Relaxed structures: Zr4PN2

In Zr4PN2, one N atom in 8 was replaced by C or O. All runs used one cell of 28 atoms, in which the atoms and the lattice relaxed.

Zr4PN2 (Cmcm), relaxed in r2SCAN+D3(BJ):
{"group": "Cmcm", "cell": {"a": 3.385, "b": 10.809, "c": 11.362}, "sites": [["N", "8f", 0, 0.3645, 0.5633], ["P", "4c", 0, 0.1085, 0.75], ["Zr", "4a", 0, 0, 0], ["Zr", "4c", 0, 0.4284, 0.75], ["Zr", "8f", 0, 0.2715, 0.1101]]}

Zr4PN2 (started in Cmcm), relaxed in HSE06:
{"group": "P2_1/m", "cell": {"a": 3.377, "b": 11.352, "c": 5.668, "beta": 107.33}, "sites": [["N", "4f", 0.3641, 0.5634, 0.7282], ["P", "2e", 0.1085, 0.75, 0.217], ["Zr", "2a", 0, 0, 0], ["Zr", "2e", 0.4279, 0.75, 0.8558], ["Zr", "4f", 0.2719, 0.1097, 0.5439]]}

Zr4PN2 (Cmcm), relaxed in HISS:
{"group": "Cmcm", "cell": {"a": 3.369, "b": 10.848, "c": 11.309}, "sites": [["N", "8f", 0, 0.3639, 0.5635], ["P", "4c", 0, 0.1073, 0.75], ["Zr", "4a", 0, 0, 0], ["Zr", "4c", 0, 0.4278, 0.75], ["Zr", "8f", 0, 0.2729, 0.1101]]}

C substituting for N in Zr4PN2 (Cmcm), 1 in 8, relaxed in r2SCAN:
28
Lattice="-1.698 5.4587 -0.0073 6.792 0 -0.0001 -3.3959 0.0153 -11.4409" pbc="T T T"
C -3.393 3.947 -10.733
N -0.002 3.933 -10.724
Zr -1.7 2.466 -10.179
Zr 1.701 2.468 -10.181
Zr -3.396 4.708 -8.587
Zr 0.001 4.692 -8.613
P 0.004 1.196 -8.478
P 3.392 1.202 -8.483
Zr -1.697 2.562 -6.963
Zr 1.698 2.56 -6.967
N 0 4.041 -6.456
N 3.396 4.034 -6.442
Zr 0.002 0.089 -5.78
Zr 3.394 0.087 -5.783
N -1.7 1.535 -5.003
N 1.699 1.536 -5.004
Zr 0 3.02 -4.459
Zr 3.395 3.018 -4.449
Zr 1.701 0.77 -2.904
Zr 5.091 0.776 -2.903
P -1.702 4.278 -2.766
P 1.702 4.279 -2.767
Zr 0.001 2.896 -1.276
Zr 3.394 2.903 -1.257
N 1.7 1.44 -0.749
N 5.092 1.438 -0.74
Zr -1.691 5.373 -0.096
Zr 1.692 5.372 -0.096

C substituting for N in Zr4PN2 (Cmcm), 1 in 8, relaxed in PBEsol:
28
Lattice="-1.6865 5.3884 -0.0056 6.7458 -0.0001 -0.0001 -3.3727 0.0118 -11.3521" pbc="T T T"
C -3.371 3.929 -10.646
N -0.002 3.919 -10.638
Zr -1.684 2.469 -10.108
Zr 1.685 2.474 -10.109
P 0.004 1.184 -8.475
P 3.37 1.189 -8.493
Zr -3.373 4.643 -8.501
Zr 0 4.629 -8.522
Zr -1.687 2.495 -6.914
Zr 1.688 2.493 -6.916
N 0 3.95 -6.396
N 3.372 3.944 -6.382
Zr 0.001 0.028 -5.686
Zr 3.372 0.026 -5.689
N -1.687 1.477 -4.961
N 1.687 1.478 -4.961
Zr 0 2.934 -4.433
Zr 3.372 2.932 -4.424
Zr 1.689 0.762 -2.856
Zr 5.056 0.767 -2.856
P -1.69 4.217 -2.817
P 1.69 4.219 -2.813
Zr 0 2.893 -1.272
Zr 3.371 2.899 -1.251
N 1.687 1.457 -0.731
N 5.059 1.457 -0.727
Zr -1.684 5.366 -0.036
Zr 1.684 5.361 -0.045

C substituting for N in Zr4PN2 (Cmcm), 1 in 8, relaxed in r2SCAN+D3(BJ):
28
Lattice="-1.6925 5.429 -0.0067 6.7703 0.0001 -0.0001 -3.385 0.0141 -11.3874" pbc="T T T"
C -3.382 3.941 -10.681
N -0.002 3.929 -10.672
Zr -1.694 2.464 -10.133
Zr 1.695 2.468 -10.134
Zr 0.001 4.662 -8.561
P 0.004 1.184 -8.469
P 3.382 1.19 -8.478
Zr -3.386 4.678 -8.538
Zr -1.692 2.526 -6.936
Zr 1.693 2.525 -6.939
N 0 4.001 -6.422
N 3.385 3.994 -6.408
Zr 0.001 0.061 -5.732
Zr 3.383 0.058 -5.731
N -1.694 1.509 -4.977
N 1.694 1.51 -4.978
Zr 0 2.988 -4.44
Zr 3.384 2.986 -4.43
Zr 1.696 0.77 -2.879
Zr 5.075 0.776 -2.878
P -1.696 4.26 -2.786
P 1.696 4.261 -2.786
Zr 0.001 2.903 -1.275
Zr 3.384 2.91 -1.257
N 5.076 1.447 -0.733
N 1.695 1.45 -0.74
Zr -1.687 5.371 -0.07
Zr 1.688 5.369 -0.07

C substituting for N in Zr4PN2 (Cmcm), 1 in 8, relaxed in HISS:
28
Lattice="-1.6835 5.4475 -0.005 6.7327 -0.0004 -0.0001 -3.3661 0.0109 -11.3716" pbc="T T T"
C -3.363 3.913 -10.67
N -0.003 3.9 -10.664
Zr -1.687 2.436 -10.109
Zr 1.688 2.437 -10.111
Zr 0 4.685 -8.573
Zr -3.367 4.702 -8.548
P 0.004 1.198 -8.378
P 3.362 1.203 -8.375
Zr -1.682 2.578 -6.916
Zr 1.682 2.576 -6.92
N 3.366 4.048 -6.406
N 0 4.056 -6.42
Zr 0.002 0.125 -5.781
Zr 3.364 0.125 -5.79
N -1.686 1.548 -4.978
N 1.685 1.549 -4.98
Zr 0 3.038 -4.424
Zr 3.365 3.036 -4.416
Zr 1.687 0.76 -2.903
Zr 5.047 0.766 -2.903
P -1.687 4.26 -2.701
P 1.687 4.26 -2.702
Zr 0.001 2.863 -1.261
Zr 3.365 2.869 -1.243
N 1.687 1.414 -0.75
N 5.046 1.409 -0.739
Zr -1.674 5.322 -0.125
Zr 1.675 5.323 -0.118

O substituting for N in Zr4PN2 (Cmcm), 1 in 8, relaxed in r2SCAN:
28
Lattice="-1.703 5.4205 0.0065 6.8097 -0.0008 -0.0005 -3.404 -0.0129 -11.4085" pbc="T T T"
Zr 0.043 0.077 -11.368
Zr 3.363 0.081 -11.361
O -3.402 3.993 -10.661
N -0.002 3.991 -10.674
Zr -1.663 2.493 -10.155
Zr 1.663 2.502 -10.149
P -0.002 1.167 -8.618
P 3.406 1.198 -8.647
Zr -3.409 4.636 -8.501
Zr 0.003 4.651 -8.525
Zr -1.699 2.426 -6.964
Zr 1.698 2.43 -6.964
N -0.001 3.904 -6.419
N 3.404 3.908 -6.421
Zr -1.699 5.352 -5.657
Zr 1.698 5.351 -5.644
N -1.7 1.419 -4.975
N 1.701 1.42 -4.972
Zr 3.405 2.888 -4.46
Zr 0.001 2.886 -4.448
P -1.703 4.226 -2.929
P 1.703 4.226 -2.932
Zr 1.7 0.762 -2.818
Zr 5.111 0.765 -2.832
Zr 0 2.958 -1.263
Zr 3.406 2.978 -1.257
N 1.707 1.487 -0.709
N 5.104 1.508 -0.721

O substituting for N in Zr4PN2 (Cmcm), 1 in 8, relaxed in PBEsol:
28
Lattice="-1.6912 5.3535 0.0053 6.7627 -0.0007 -0.0003 -3.3808 -0.0105 -11.3205" pbc="T T T"
Zr 0.04 0.067 -11.289
Zr 3.342 0.07 -11.289
N -0.001 3.947 -10.599
O -3.38 3.952 -10.586
Zr -1.657 2.475 -10.081
Zr 1.656 2.484 -10.074
P 3.382 1.199 -8.566
P -0.002 1.171 -8.55
Zr 0.003 4.6 -8.464
Zr -3.385 4.587 -8.443
Zr -1.687 2.415 -6.907
Zr 1.687 2.418 -6.908
N -0.001 3.866 -6.367
N 3.381 3.87 -6.369
Zr -1.688 5.292 -5.616
Zr 1.687 5.291 -5.606
N -1.689 1.4 -4.943
N 1.69 1.401 -4.94
Zr 0 2.844 -4.414
Zr 3.381 2.846 -4.424
P -1.69 4.16 -2.892
P 1.691 4.16 -2.897
Zr 1.688 0.748 -2.8
Zr 5.076 0.749 -2.813
Zr 0.001 2.907 -1.246
Zr 3.382 2.924 -1.245
N 1.696 1.46 -0.701
N 5.068 1.478 -0.711

O substituting for N in Zr4PN2 (Cmcm), 1 in 8, relaxed in r2SCAN+D3(BJ):
28
Lattice="-1.6965 5.394 0.0054 6.7839 -0.0006 -0.0003 -3.3914 -0.0109 -11.3605" pbc="T T T"
Zr 0.041 0.067 -11.328
Zr 3.353 0.069 -11.328
O -3.39 3.969 -10.62
N -0.001 3.966 -10.632
Zr -1.658 2.471 -10.109
Zr 1.658 2.48 -10.103
P -0.002 1.161 -8.568
P 3.393 1.191 -8.594
Zr -3.396 4.613 -8.473
Zr 0.004 4.628 -8.495
Zr -1.693 2.422 -6.935
Zr 1.692 2.426 -6.935
N -0.001 3.895 -6.392
N 3.392 3.899 -6.395
Zr -1.693 5.339 -5.645
Zr 1.692 5.337 -5.628
N -1.694 1.418 -4.956
N 1.694 1.42 -4.954
Zr 0.001 2.882 -4.427
Zr 3.392 2.884 -4.438
P -1.696 4.208 -2.902
P 1.696 4.208 -2.908
Zr 1.693 0.761 -2.811
Zr 5.091 0.763 -2.824
Zr 0 2.941 -1.258
Zr 3.392 2.959 -1.253
N 1.7 1.472 -0.706
N 5.084 1.493 -0.719

O substituting for N in Zr4PN2 (Cmcm), 1 in 8, relaxed in HSE06:
28
Lattice="-1.6912 5.4075 0.0077 6.763 -0.0006 -0.0002 -3.3811 -0.0158 -11.3555" pbc="T T T"
Zr 0.042 0.107 -11.287
Zr 3.34 0.109 -11.288
O -3.378 3.995 -10.61
N -0.003 3.997 -10.622
Zr -1.652 2.504 -10.11
Zr 1.651 2.515 -10.104
P -0.002 1.167 -8.607
P 3.382 1.2 -8.634
Zr 0.004 4.642 -8.474
Zr -3.386 4.626 -8.449
Zr -1.687 2.402 -6.931
Zr 1.685 2.406 -6.932
N -0.001 3.878 -6.385
N 3.381 3.881 -6.387
Zr -1.687 5.311 -5.614
Zr 1.686 5.306 -5.59
N -1.689 1.394 -4.948
N 1.689 1.396 -4.946
Zr 0.001 2.856 -4.432
Zr 3.381 2.859 -4.444
P 1.692 4.209 -2.959
P -1.691 4.207 -2.949
Zr 1.687 0.755 -2.793
Zr 5.076 0.76 -2.806
Zr 0.001 2.965 -1.259
Zr 3.382 2.988 -1.251
N 1.696 1.502 -0.703
N 5.068 1.524 -0.713

O substituting for N in Zr4PN2 (Cmcm), 1 in 8, relaxed in HISS:
28
Lattice="-1.6838 5.4216 0.0127 6.7337 -0.0005 -0.0001 -3.3667 -0.0265 -11.3245" pbc="T T T"
Zr 0.04 0.099 -11.247
Zr 3.327 0.103 -11.242
O -3.362 3.991 -10.577
N -0.003 3.993 -10.588
Zr -1.643 2.493 -10.074
Zr 1.642 2.504 -10.069
P -0.002 1.153 -8.578
P 3.368 1.185 -8.607
Zr -3.371 4.634 -8.421
Zr 0.003 4.649 -8.448
Zr -1.679 2.393 -6.916
Zr 1.677 2.397 -6.915
N -0.001 3.883 -6.365
N 3.366 3.887 -6.367
Zr -1.681 5.319 -5.587
Zr 1.679 5.318 -5.577
N -1.682 1.395 -4.93
N 1.682 1.396 -4.929
Zr 0.001 2.865 -4.418
Zr 3.366 2.866 -4.43
P -1.684 4.223 -2.955
P 1.684 4.222 -2.956
Zr 1.681 0.752 -2.781
Zr 5.052 0.756 -2.792
Zr 0 2.98 -1.261
Zr 3.368 3.006 -1.251
N 1.687 1.508 -0.699
N 5.048 1.529 -0.708
